Relaxed structures: BiGaO3

In BiGaO3, a fraction x of the Ga atoms was replaced by Al. Every composition used one cell of 10 atoms with 2 of these sites, and the atoms and the lattice relaxed.

BiGaO3 (Cm), relaxed in TM (VASP):
{"group": "Cm", "cell": {"a": 5.255, "b": 5.242, "c": 4.667, "beta": 91.65}, "sites": [["Bi", "2a", 0.4597, 0.5, 0.9655], ["Ga", "2a", 0.4307, 0, 0.52], ["O", "2a", 0.4111, 0, 0.1255], ["O", "4b", 0.1791, 0.2487, 0.6589]]}

BiGaO3 (Cm), relaxed in revPBE0 (our DFT code):
{"group": "Cm", "cell": {"a": 5.302, "b": 5.264, "c": 4.84, "beta": 93.83}, "sites": [["Bi", "2a", 0.4906, 0.5, 0.9509], ["Ga", "2a", 0.427, 0, 0.5206], ["O", "2a", 0.3953, 0, 0.1423], ["O", "4b", 0.1734, 0.2454, 0.6575]]}

Bi2AlGaO6 (Cm), relaxed in PBEsol (our DFT code):
{"group": "Cm", "cell": {"a": 10.441, "b": 5.169, "c": 5.187, "beta": 117.7}, "sites": [["Al", "2a", 0.2343, 0, 0.6618], ["Bi", "2a", 0.0166, 0.5, 0.4838], ["Bi", "2a", 0.0186, 0, 0.9795], ["Ga", "2a", 0.2408, 0.5, 0.1724], ["O", "2a", 0.4266, 0, 0.8316], ["O", "2a", 0.4387, 0.5, 0.3531], ["O", "4b", 0.1735, 0.2445, 0.3551], ["O", "4b", 0.1742, 0.2481, 0.8491]]}

Bi2AlGaO6 (Cm), relaxed in r2SCAN (our DFT code):
{"group": "Cm", "cell": {"a": 10.429, "b": 5.187, "c": 5.206, "beta": 117.45}, "sites": [["Al", "2a", 0.2659, 0.5, 0.3386], ["Bi", "2a", 0.4805, 0.5, 0.0104], ["Bi", "2a", 0.4828, 0, 0.5068], ["Ga", "2a", 0.2602, 0, 0.8289], ["O", "2a", 0.0631, 0, 0.6543], ["O", "2a", 0.0746, 0.5, 0.1732], ["O", "4b", 0.3254, 0.2511, 0.1527], ["O", "4b", 0.3255, 0.2567, 0.6459]]}

Bi2AlGaO6 (Cm), relaxed in revPBE0 (our DFT code):
{"group": "Cm", "cell": {"a": 10.53, "b": 5.21, "c": 5.239, "beta": 116.49}, "sites": [["Al", "2a", 0.2343, 0, 0.66], ["Bi", "2a", 0.0199, 0.5, 0.5084], ["Bi", "2a", 0.0232, 0, 0.0047], ["Ga", "2a", 0.2406, 0.5, 0.1707], ["O", "2a", 0.4223, 0, 0.8181], ["O", "2a", 0.4342, 0.5, 0.3369], ["O", "4b", 0.1739, 0.2501, 0.8445], ["O", "4b", 0.1744, 0.242, 0.3516]]}

Bi2AlGaO6 (Cm), relaxed in LDA (CP2K):
{"group": "Cm", "cell": {"a": 10.366, "b": 5.15, "c": 5.168, "beta": 118.07}, "sites": [["Al", "2a", 0.234, 0, 0.6618], ["Bi", "2a", 0.0151, 0.5, 0.4798], ["Bi", "2a", 0.0167, 0, 0.9758], ["Ga", "2a", 0.2406, 0.5, 0.1722], ["O", "2a", 0.4268, 0, 0.834], ["O", "2a", 0.44, 0.5, 0.3558], ["O", "4b", 0.1742, 0.2445, 0.3562], ["O", "4b", 0.1749, 0.2476, 0.8495]]}

BiAlO3 (Cm), relaxed in revPBE0 (our DFT code):
{"group": "Cm", "cell": {"a": 5.18, "b": 5.155, "c": 4.582, "beta": 92.63}, "sites": [["Al", "2a", 0.4288, 0, 0.5306], ["Bi", "2a", 0.478, 0.5, 0.9646], ["O", "2a", 0.4038, 0, 0.1434], ["O", "4b", 0.1746, 0.2467, 0.6451]]}
